Relaxed structures: VClBr3

Hydrostatic pressure was applied to VClBr3. The atoms and the lattice relaxed at each pressure.

VClBr3 (Pmn21), spin-polarized, relaxed in r2SCAN+D3(BJ) (VASP):
{"group": "Pmn2_1", "cell": {"a": 7.676, "b": 6.578, "c": 6.359}, "sites": [["Br", "2a", 0, 0.8265, 0.6426], ["Br", "4b", 0.2425, 0.6665, 0.1188], ["Cl", "2a", 0, 0.1384, 0.1119], ["V", "2a", 0, 0.8316, 0.0012]]}

VClBr3 (Pmn21), spin-polarized, relaxed in rev-vdW-DF2 (VASP):
{"group": "Pmn2_1", "cell": {"a": 7.667, "b": 6.566, "c": 6.355}, "sites": [["Br", "2a", 0, 0.8248, 0.6419], ["Br", "4b", 0.2434, 0.6663, 0.1188], ["Cl", "2a", 0, 0.1409, 0.1121], ["V", "2a", 0, 0.8326, 0.0016]]}

VClBr3 (Pmn21), at 0.5 GPa, spin-polarized, relaxed in r2SCAN+D3(BJ) (VASP):
{"group": "Pmn2_1", "cell": {"a": 7.547, "b": 6.474, "c": 6.253}, "sites": [["Br", "2a", 0, 0.8285, 0.6374], ["Br", "4b", 0.246, 0.6648, 0.1199], ["Cl", "2a", 0, 0.1451, 0.1143], ["V", "2a", 0, 0.8336, 0.0017]]}

VClBr3 (Pmn21), at 0.5 GPa, spin-polarized, relaxed in rev-vdW-DF2 (VASP):
{"group": "Pmn2_1", "cell": {"a": 7.541, "b": 6.457, "c": 6.235}, "sites": [["Br", "2a", 0, 0.8263, 0.6362], ["Br", "4b", 0.2471, 0.6646, 0.1199], ["Cl", "2a", 0, 0.148, 0.115], ["V", "2a", 0, 0.8347, 0.0023]]}

VClBr3 (Pmn21), at 1 GPa, spin-polarized, relaxed in r2SCAN+D3(BJ) (VASP):
{"group": "Pmn2_1", "cell": {"a": 7.456, "b": 6.397, "c": 6.166}, "sites": [["Br", "2a", 0, 0.8297, 0.6333], ["Br", "4b", 0.2486, 0.6634, 0.1207], ["Cl", "2a", 0, 0.15, 0.1164], ["V", "2a", 0, 0.8349, 0.0022]]}

VClBr3 (Pmn21), at 1 GPa, spin-polarized, relaxed in rev-vdW-DF2 (VASP):
{"group": "Pmn2_1", "cell": {"a": 7.45, "b": 6.38, "c": 6.146}, "sites": [["Br", "2a", 0, 0.8274, 0.632], ["Br", "4b", 0.2497, 0.6634, 0.1206], ["Cl", "2a", 0, 0.1532, 0.1172], ["V", "2a", 0, 0.8363, 0.0029]]}

VClBr3 (Pmn21), at 1.5 GPa, spin-polarized, relaxed in r2SCAN+D3(BJ) (VASP):
{"group": "Pmn2_1", "cell": {"a": 7.385, "b": 6.336, "c": 6.099}, "sites": [["Br", "2a", 0, 0.8305, 0.6301], ["Br", "4b", 0.2493, 0.3375, 0.6213], ["Cl", "2a", 0, 0.1544, 0.1178], ["V", "2a", 0, 0.8363, 0.0028]]}

VClBr3 (Pmn21), at 1.5 GPa, spin-polarized, relaxed in rev-vdW-DF2 (VASP):
{"group": "Pmn2_1", "cell": {"a": 7.38, "b": 6.317, "c": 6.075}, "sites": [["Br", "2a", 0, 0.828, 0.6286], ["Br", "4b", 0.2483, 0.3373, 0.6212], ["Cl", "2a", 0, 0.1579, 0.1187], ["V", "2a", 0, 0.838, 0.0036]]}

VClBr3 (Pmn21), at 2 GPa, spin-polarized, relaxed in r2SCAN+D3(BJ) (VASP):
{"group": "Pmn2_1", "cell": {"a": 7.329, "b": 6.288, "c": 6.036}, "sites": [["Br", "2a", 0, 0.8313, 0.6275], ["Br", "4b", 0.2476, 0.3384, 0.6216], ["Cl", "2a", 0, 0.1579, 0.119], ["V", "2a", 0, 0.8374, 0.0037]]}

VClBr3 (Pmn21), at 2 GPa, spin-polarized, relaxed in rev-vdW-DF2 (VASP):
{"group": "Pmn2_1", "cell": {"a": 7.32, "b": 6.264, "c": 6.015}, "sites": [["Br", "2a", 0, 0.8285, 0.6259], ["Br", "4b", 0.2466, 0.3379, 0.6217], ["Cl", "2a", 0, 0.1621, 0.1199], ["V", "2a", 0, 0.8396, 0.0042]]}
